ScCdAu4 (F-43m)

This crystal was built from ScMnNi4 (F-43m) by replacing Mn by Cd, then replacing Ni by Au.

Structure relaxed by r2SCAN in our DFT code. Relaxed separately: the hybrid HSE06 (our DFT code), PBEsol (our DFT code) and the machine-learned potential MACE-MPA-0.

Computing times, on virtual CPUs of a shared Intel Xeon server
Method | k-points | One run
r2SCAN (our DFT code) | 9×9×9 | 2.2 min on 1 CPU
r2SCAN (GPAW) | 9×9×9 | not given
PBEsol (our DFT code) | 9×9×9 | 84 s on 1 CPU
r2SCAN (our DFT code, second run) | 9×9×9 | 1.8 min on 1 CPU
mBEEF (VASP) | 9×9×9 | not given
HSE06 (our DFT code) | 7×7×7 | 2.4 min on 6 CPUs
MACE-MPA-0 | n/a | under 1 s on 1 CPU
One run is the wall time to compute the 6-atom cell from scratch, at fixed geometry with those k-points, plus any analysis of its bands, orbitals and charges, which differs between methods.

A machine-learned potential finds that this structure, once disturbed, distorts and gains at least 38 meV per atom. HSE06 tends to make a metal's bands too wide and its moments too large, so a GGA is often nearer to measurement. The density of states is a broadened average over interpolated bands, and can be 20% or more from the value at the Fermi level itself.

Property | r2SCAN | HSE06 | PBEsol | MACE-MPA-0
Formation energy (eV/atom) | −0.330 | −0.329 | −0.327 | −0.289
Volume per atom (Å³) | 19.24 | 19.38 | 18.78 | 19.72
Bulk modulus (GPa) | n/a | 119 | 134 | 100
Density of states at E_F (states/eV per atom) | 0.60 | 0.54 | 0.60 | n/a
Shear modulus (GPa) | n/a | n/a | 29 | 22
Debye temperature from elasticity (K) | n/a | n/a | 184 | 161
Highest phonon at Γ (cm⁻¹) | 234 | 231 | 243 | 213

It has no band gap in r2SCAN. It has none in HSE06 either.

At 0 K, r2SCAN finds it unstable, with imaginary vibration at the zone centre (down to 46i cm⁻¹).

data_ScCdAu4
_symmetry_space_group_name_H-M 'F-43m'
_symmetry_Int_Tables_number 216
_cell_length_a 7.729
_cell_length_b 7.729
_cell_length_c 7.729
_cell_angle_alpha 90
_cell_angle_beta 90
_cell_angle_gamma 90
loop_
_atom_site_label
_atom_site_fract_x
_atom_site_fract_y
_atom_site_fract_z
Sc1 0 0 0
Cd1 0.25 0.25 0.25
Au1 0.125 0.125 0.625